Crystal record: Mo2VSe5Te (Cm)

The starting structure is that of MoSe2 (R3m), with 1/6 of the Se replaced by Te and 1/3 of the Mo replaced by V in one ordered arrangement.

How was it computed?
Structure relaxed by r2SCAN+D3(BJ) in our DFT code. Also run on that structure: BEEF-vdW (VASP). Relaxed separately: rVV10 (our DFT code).

Computing times, on virtual CPUs of a shared AMD EPYC server
Method | k-points | One run
r2SCAN+D3(BJ) (our DFT code) | 9×5×9 | 3 min on 4 CPUs
r2SCAN+D3(BJ) (VASP) | 9×5×9 | not given
rVV10 (our DFT code) | 9×5×9 | 98 s on 4 CPUs
BEEF-vdW (VASP) | 9×5×9 | not given
r2SCAN (our DFT code) | 9×5×9 | 3.5 min on 2 CPUs
HSE12s (our DFT code) | 5×3×5 | 2.3 min on 6 CPUs
HSE06+D3(BJ) (our DFT code) | 9×5×9 | 3 min on 16 CPUs
One run is the wall time to compute the 9-atom cell from scratch, at fixed geometry with those k-points, plus any analysis of its bands, orbitals and charges, which differs between methods.

r2SCAN+D3(BJ) tends to overstate a metal's moments. BEEF-vdW is a GGA with nonlocal correlation for dispersion forces, fitted with surface chemistry in mind. The density of states is a broadened average over interpolated bands, and can be 20% or more from the value at the Fermi level itself. Bulk Mo2VSe5Te was computed with parallel spins. At its relaxed geometry under rVV10, one antiparallel start ends within 15 meV per magnetic atom, so the true order is left open. That test may not hold for r2SCAN+D3(BJ), which finds much larger moments.

Where are the atoms?
The crystal is monoclinic (Cm). Its primitive cell in extended XYZ format, in Å:
9
Lattice="0 3.3469 0 -3.1524 0 6.9714 8.1181 -1.6734 0.2062" pbc="T T T"
V 1.035 0 1.545
Se 0.9 0 4.061
Se 5.245 1.673 4.696
Se 2.471 1.673 6.563
Se -1.324 1.673 6.86
Se -0.781 1.673 1.736
Mo 4.36 0 6.374
Mo 2.806 1.673 4.083
Te 3.671 0 2.146

What does the calculation predict?
Method | Formation energy (eV/atom) | Spin moment per atom (μB) | Volume per atom (Å³) | Density of states at E_F (states/eV per atom)
r2SCAN+D3(BJ) | −0.678 | 0.10 | 21.29 | 0.13
rVV10 | −0.521 | 0.07 | 22.05 | 0.34
BEEF-vdW | n/a | 0.08 | n/a | 0.31

It has no band gap in r2SCAN+D3(BJ), and the states at the Fermi level are mainly Mo d and V d.